Relaxed structures: ScCl3

The amount of Zr in ScCl3 was varied, by putting it in place of one Sc atom in cells of 32 and 16 atoms. In each cell the atoms and the lattice relaxed.

Zr substituting for Sc in ScCl3 (R-3), 12.5% Zr, spin-polarized, relaxed in r2SCAN+D3(BJ) (VASP):
{"group": "R3", "cell": {"a": 12.716, "c": 17.56}, "sites": [["Cl", "9b", 0, 0.3225, 0.0804], ["Cl", "9b", 0, 0.6775, 0.9197], ["Cl", "9b", 0.0003, 0.1765, 0.9198], ["Cl", "9b", 0.0011, 0.824, 0.0804], ["Cl", "9b", 0.0114, 0.8422, 0.7483], ["Cl", "9b", 0.0123, 0.1703, 0.5846], ["Cl", "9b", 0.1665, 0.0112, 0.253], ["Cl", "9b", 0.167, 0.1553, 0.4138], ["Sc", "3a", 0, 0, 0.3334], ["Sc", "9b", 0.0004, 0.5, 0.6666], ["Sc", "9b", 0.1669, 0.8326, 0.6669], ["Zr", "3a", 0, 0, 0.666]]}

Zr substituting for Sc in ScCl3 (R-3), 12.5% Zr, spin-polarized, relaxed in PBE+D3(BJ) (VASP):
{"group": "R3", "cell": {"a": 12.684, "c": 17.654}, "sites": [["Cl", "9b", 0, 0.1761, 0.92], ["Cl", "9b", 0.0008, 0.8241, 0.0802], ["Cl", "9b", 0.01, 0.3433, 0.7469], ["Cl", "9b", 0.01, 0.6669, 0.5866], ["Cl", "9b", 0.0105, 0.8428, 0.7487], ["Cl", "9b", 0.0113, 0.1686, 0.5845], ["Cl", "9b", 0.1667, 0.0109, 0.253], ["Cl", "9b", 0.167, 0.1558, 0.4135], ["Sc", "3a", 0, 0, 0.3332], ["Sc", "9b", 0.0006, 0.5002, 0.6665], ["Sc", "9b", 0.1666, 0.833, 0.667], ["Zr", "3a", 0, 0, 0.6663]]}

Zr substituting for Sc in ScCl3 (R-3), 25% Zr, spin-polarized, relaxed in r2SCAN+D3(BJ) (VASP):
{"group": "R3", "cell": {"a": 6.323, "c": 35.273}, "sites": [["Cl", "9b", 0.0003, 0.3543, 0.5401], ["Cl", "9b", 0.0005, 0.6521, 0.959], ["Cl", "9b", 0.002, 0.3492, 0.041], ["Cl", "9b", 0.0209, 0.6873, 0.7932], ["Sc", "3a", 0, 0, 0.1667], ["Sc", "3a", 0, 0, 0.3332], ["Sc", "3a", 0, 0, 0.8333], ["Zr", "3a", 0, 0, 0.6668]]}

Zr substituting for Sc in ScCl3 (R-3), 25% Zr, spin-polarized, relaxed in PBE+D3(BJ) (VASP):
{"group": "R3", "cell": {"a": 6.308, "c": 35.443}, "sites": [["Cl", "9b", 0.0001, 0.6529, 0.041], ["Cl", "9b", 0.0003, 0.647, 0.5401], ["Cl", "9b", 0.0145, 0.3345, 0.2924], ["Cl", "9b", 0.0201, 0.3336, 0.7932], ["Sc", "3a", 0, 0, 0.1667], ["Sc", "3a", 0, 0, 0.6668], ["Sc", "3a", 0, 0, 0.8333], ["Zr", "3a", 0, 0, 0.3332]]}
